Relaxed structures: MgCo2AsP

The As and P atoms of MgCo2AsP were arranged in different patterns on the sites that they share. All patterns used one cell of 15 atoms with 6 of these sites, and the atoms and the lattice relaxed.

MgCo2AsP (Fmm2), I4mm order, relaxed in r2SCAN:
{"group": "Fmm2", "cell": {"a": 5.372, "b": 5.373, "c": 9.423}, "sites": [["As", "4a", 0, 0, 0.3798], ["Co", "8b", 0.25, 0.25, 0.2408], ["Mg", "4a", 0, 0, 0.0109], ["P", "4a", 0, 0, 0.6277]]}

MgCo2AsP (Fmm2), Fmm2 order, spin-polarized, relaxed in PBEsol:
{"group": "Fmm2", "cell": {"a": 5.443, "b": 16.264, "c": 9.235}, "sites": [["As", "4a", 0, 0, 0.6256], ["As", "8c", 0, 0.1661, 0.8897], ["Co", "8b", 0.25, 0.25, 0.2529], ["Co", "16e", 0.2418, 0.0834, 0.2578], ["Mg", "4a", 0, 0, 0.0084], ["Mg", "8c", 0, 0.1671, 0.5136], ["P", "4a", 0, 0, 0.373], ["P", "8c", 0, 0.1672, 0.1421]]}

MgCo2AsP (Cm), relaxed in PBEsol (doubtful: it relaxed to a cell whose proportions differ from the given one's by over 8%):
{"group": "Cm", "cell": {"a": 9.081, "b": 5.222, "c": 9.783, "beta": 117.6}, "sites": [["As", "2a", 0.053, 0, 0.3237], ["As", "2a", 0.2008, 0.5, 0.669], ["As", "2a", 0.4819, 0.5, 0.6682], ["Co", "4b", 0.1867, 0.2502, 0.8594], ["Co", "4b", 0.3357, 0.2479, 0.16], ["Co", "4b", 0.4963, 0.2473, 0.4799], ["Mg", "2a", 0.006, 0, 0.9951], ["Mg", "2a", 0.1821, 0.5, 0.3345], ["Mg", "2a", 0.3468, 0, 0.6737], ["P", "2a", 0.133, 0.5, 0.0077], ["P", "2a", 0.3061, 0, 0.323], ["P", "2a", 0.3877, 0, 0.0066]]}
